Orthorhombic Ga5PSb4 from first principles

Ga5PSb4 was built from Ga5AsSb4 (Imm2; itself made from GaSb by substitution) by replacing As by P.

How was it computed?
The geometry is from PBE (VASP, 520 eV cutoff) under symmetry constraints. Values from the machine-learned potential MACE-MPA-0 follow a separate relaxation.

Computing times, on virtual CPUs of a shared server
Method | k-points | One run
PBE (VASP) | 7×7×7 | 3.5 min on 4 CPUs
r2SCAN+D3(BJ) (VASP) | 7×7×7 | 5.4 min on 6 CPUs
MACE-MPA-0 | n/a | under 1 s on 1 CPU
One run is the wall time to compute the 10-atom cell from scratch, at fixed geometry with those k-points, plus any analysis of its bands, orbitals and charges, which differs between methods.

The formation energy's elemental references include orthorhombic P.

Where are the atoms?
The crystal is orthorhombic (Imm2). Its primitive cell in fractional coordinates:
a, b, c = 4.299, 6.057, 11.369 Å; α, β, γ = 74.55°, 100.9°, 90°
Ga 0 0.0371 0
Ga 0.5895 0.4003 0.179
Ga 0.2007 0.79 0.4013
Ga 0.7993 0.1914 0.5987
Ga 0.4105 0.5793 0.821
P 0.5 0.2514 0
Sb 0.0958 0.6555 0.1917
Sb 0.6953 0.0537 0.3906
Sb 0.3047 0.4443 0.6094
Sb 0.9042 0.8472 0.8083

What is known of its stability?
At 0 K, MACE-MPA-0 finds no imaginary vibration in a supercell of 80 atoms.

What does the calculation predict?
Formation energy (eV/atom): PBE gives −0.184, MACE-MPA-0 gives −0.190
Volume per atom (Å³): PBE gives 27.98, MACE-MPA-0 gives 27.72
Bulk modulus (GPa): MACE-MPA-0 gives 52

It has no band gap in PBE.